Crystal record: Zr2AuGa (I4/mmm)

This crystal was derived from Zr2AuZn (I4/mmm) by replacing Zn by Ga.

We optimised the atoms and lattice with plane-wave PBEsol in our DFT code, keeping the symmetry. For comparison we relaxed it with the hybrid HSE06 (our DFT code).

Computing times, on virtual CPUs of a shared AMD EPYC server
Method | k-points | One run
PBEsol (our DFT code) | 13×13×13 | 31 s on 1 CPU
r2SCAN (our DFT code) | 13×13×13 | 64 s on 1 CPU
SCAN+rVV10 (VASP) | 13×13×13 | not given
HSE06 (our DFT code) | 11×11×11 | 34 s on 8 CPUs
HSE12 (our DFT code) | 11×11×11 | 38 s on 8 CPUs
One run is the wall time to compute the 4-atom cell from scratch, at fixed geometry with those k-points, plus any analysis of its bands, orbitals and charges, which differs between methods.

In a related crystal, the Drude plasma energy (mean over directions) still moved with a finer grid through the Fermi surface. The plasma energy is the unscreened one, from the bands' slopes on the Fermi surface, which was sampled on a fine grid of its own, and not on the k-mesh. It is not the plasmon's energy, which is shifted by transitions between bands. Among metals that have been measured, Drude fits to optical data mostly come within 10% of such values for simple and noble metals. They are up to about 40% lower for transition metals and their compounds, and lower still for strongly correlated ones. The mean over directions is a root mean square. Spin-orbit coupling can matter with Au: in tests on metals with 5d elements, it lowered the plasma energy by 5% typically and 17% at most. The resistivity is only the part that phonons cause in a perfect, ordered crystal, by the Boltzmann equation with harmonic phonons and no thermal expansion. In tests, half of 74 compounds measured 1.1 to 2 times r2SCAN's value, or 1.2 to 2.1 times PBEsol's, in part from their defects. A quarter measured more, carbides often several times as much, and a few about a third less than was computed. Spin-orbit coupling is left out, and can matter with Au: in tests with Ta, W, Re, Ir and Pt, leaving it out put the resistivity 4 to 36% low. With a mean free path under about 3 nm a real metal's resistivity begins to saturate. That is left out, and may be why PBEsol puts titanium's and vanadium's about 25% high. Vanadium's is 60% high in r2SCAN, which makes its coupling too strong. The mean over directions is the inverse of the mean conductivity, and is near a polycrystal's value. HSE06 tends to make a metal's bands too wide and its moments too large, so a GGA is often nearer to measurement.

Method | Formation energy (eV/atom) | Volume per atom (Å³) | Resistivity from phonons at 300 K (mean over directions), in μΩ cm | Drude plasma energy (mean over directions), in eV
PBEsol | −0.570 | 18.56 | 27.8 | 5.42
HSE06 | −0.539 | 19.15 | n/a | n/a

It has no band gap in PBEsol, and the states at the Fermi level are mainly Zr d. It has none in HSE06 or HSE12 either. r2SCAN in our DFT code disagrees on the resistivity from phonons at 300 K (mean over directions), giving 35.1 μΩ cm.

At 0 K, PBEsol finds no imaginary vibration in a supercell of 256 atoms.

The crystal is tetragonal (I4/mmm). Its primitive cell in POSCAR format:
Zr2AuGa
1.0
-2.1392 2.1392 4.056
2.1392 -2.1392 4.056
2.1392 2.1392 -4.056
Ga Zr Au
1 2 1
Direct
0.5 0.5 0
0.75 0.25 0.5
0.25 0.75 0.5
0 0 0